Relaxed structures: TiWAl6

In TiWAl6, one W atom in 4 was replaced by V, Fe or Mo. All runs used one cell of 32 atoms, in which the atoms and the lattice relaxed.

TiWAl6 (P4/mmm), relaxed in r2SCAN:
{"group": "P4/mmm", "cell": {"a": 3.798, "c": 8.394}, "sites": [["Al", "1b", 0, 0, 0.5], ["Al", "1c", 0.5, 0.5, 0], ["Al", "4i", 0, 0.5, 0.2509], ["Ti", "1d", 0.5, 0.5, 0.5], ["W", "1a", 0, 0, 0]]}

V substituting for W in TiWAl6 (P4/mmm), 1 in 4, relaxed in r2SCAN:
{"group": "I4/mmm", "cell": {"a": 7.583, "c": 16.811}, "sites": [["Al", "4d", 0, 0.5, 0.25], ["Al", "4e", 0, 0, 0.2493], ["Al", "8h", 0.2475, 0.2475, 0], ["Al", "16n", 0, 0.2492, 0.1242], ["Al", "16n", 0, 0.2501, 0.3749], ["Ti", "8f", 0.25, 0.25, 0.25], ["V", "2a", 0, 0, 0], ["W", "2b", 0, 0, 0.5], ["W", "4c", 0, 0.5, 0]]}

V substituting for W in TiWAl6 (P4/mmm), 1 in 4, relaxed in PBEsol:
{"group": "I4/mmm", "cell": {"a": 7.571, "c": 16.806}, "sites": [["Al", "4d", 0, 0.5, 0.25], ["Al", "4e", 0, 0, 0.2495], ["Al", "8h", 0.2474, 0.2474, 0], ["Al", "16n", 0, 0.2492, 0.1243], ["Al", "16n", 0, 0.2501, 0.3748], ["Ti", "8f", 0.25, 0.25, 0.25], ["V", "2a", 0, 0, 0], ["W", "2b", 0, 0, 0.5], ["W", "4c", 0, 0.5, 0]]}

Fe substituting for W in TiWAl6 (P4/mmm), 1 in 4, spin-polarized, relaxed in r2SCAN:
{"group": "I4/mmm", "cell": {"a": 7.604, "c": 16.677}, "sites": [["Al", "4d", 0, 0.5, 0.25], ["Al", "4e", 0, 0, 0.2489], ["Al", "8h", 0.245, 0.245, 0], ["Al", "16n", 0, 0.2498, 0.3755], ["Al", "16n", 0, 0.2509, 0.1245], ["Fe", "2a", 0, 0, 0], ["Ti", "8f", 0.25, 0.25, 0.25], ["W", "2b", 0, 0, 0.5], ["W", "4c", 0, 0.5, 0]]}

Fe substituting for W in TiWAl6 (P4/mmm), 1 in 4, spin-polarized, relaxed in PBEsol:
{"group": "I4/mmm", "cell": {"a": 7.585, "c": 16.668}, "sites": [["Al", "4d", 0, 0.5, 0.25], ["Al", "4e", 0, 0, 0.2492], ["Al", "8h", 0.2436, 0.2436, 0], ["Al", "16n", 0, 0.2498, 0.3756], ["Al", "16n", 0, 0.2503, 0.1244], ["Fe", "2a", 0, 0, 0], ["Ti", "8f", 0.25, 0.25, 0.25], ["W", "2b", 0, 0, 0.5], ["W", "4c", 0, 0.5, 0]]}

Mo substituting for W in TiWAl6 (P4/mmm), 1 in 4, relaxed in r2SCAN:
{"group": "I4/mmm", "cell": {"a": 7.594, "c": 16.799}, "sites": [["Al", "4d", 0, 0.5, 0.25], ["Al", "4e", 0, 0, 0.2498], ["Al", "8h", 0.2496, 0.2496, 0], ["Al", "16n", 0, 0.2498, 0.3746], ["Al", "16n", 0, 0.2503, 0.1256], ["Mo", "2a", 0, 0, 0], ["Ti", "8f", 0.25, 0.25, 0.25], ["W", "2b", 0, 0, 0.5], ["W", "4c", 0, 0.5, 0]]}

Mo substituting for W in TiWAl6 (P4/mmm), 1 in 4, relaxed in PBEsol:
{"group": "I4/mmm", "cell": {"a": 7.58, "c": 16.799}, "sites": [["Al", "4d", 0, 0.5, 0.25], ["Al", "4e", 0, 0, 0.2498], ["Al", "8h", 0.2496, 0.2496, 0], ["Al", "16n", 0, 0.2499, 0.3746], ["Al", "16n", 0, 0.2502, 0.1255], ["Mo", "2a", 0, 0, 0], ["Ti", "8f", 0.25, 0.25, 0.25], ["W", "2b", 0, 0, 0.5], ["W", "4c", 0, 0.5, 0]]}
